Relaxed structures: Fe5B2Ga

In Fe5B2Ga, a fraction x of the Ga atoms was replaced by Ge. Every composition used one cell of 16 atoms with 2 of these sites, and the atoms and the lattice relaxed.

Fe5B2Ga (I4/mcm), spin-polarized, relaxed in r2SCAN (VASP):
{"group": "I4/mcm", "cell": {"a": 5.618, "c": 10.416}, "sites": [["B", "8h", 0.1193, 0.3807, 0], ["Fe", "4c", 0, 0, 0], ["Fe", "16l", 0.1658, 0.3342, 0.3655], ["Ga", "4a", 0, 0, 0.25]]}

Fe10B4GaGe (I422), spin-polarized, relaxed in PBEsol (GPAW):
{"group": "I422", "cell": {"a": 5.521, "c": 10.397}, "sites": [["B", "8j", 0.1223, 0.3777, 0.75], ["Fe", "4e", 0, 0, 0.2519], ["Fe", "16k", 0.1631, 0.3331, 0.1178], ["Ga", "2b", 0, 0, 0.5], ["Ge", "2a", 0, 0, 0]]}

Fe5B2Ge (I4/mcm), spin-polarized, relaxed in r2SCAN (VASP):
{"group": "I4/mcm", "cell": {"a": 5.595, "c": 10.501}, "sites": [["B", "8h", 0.1178, 0.3822, 0], ["Fe", "4c", 0, 0, 0], ["Fe", "16l", 0.1666, 0.3334, 0.3658], ["Ge", "4a", 0, 0, 0.25]]}

Fe5B2Ge (I4/mcm), spin-polarized, relaxed in PBEsol (GPAW):
{"group": "I4/mcm", "cell": {"a": 5.506, "c": 10.41}, "sites": [["B", "8h", 0.1213, 0.3787, 0], ["Fe", "4c", 0, 0, 0], ["Fe", "16l", 0.1664, 0.3336, 0.3675], ["Ge", "4a", 0, 0, 0.25]]}
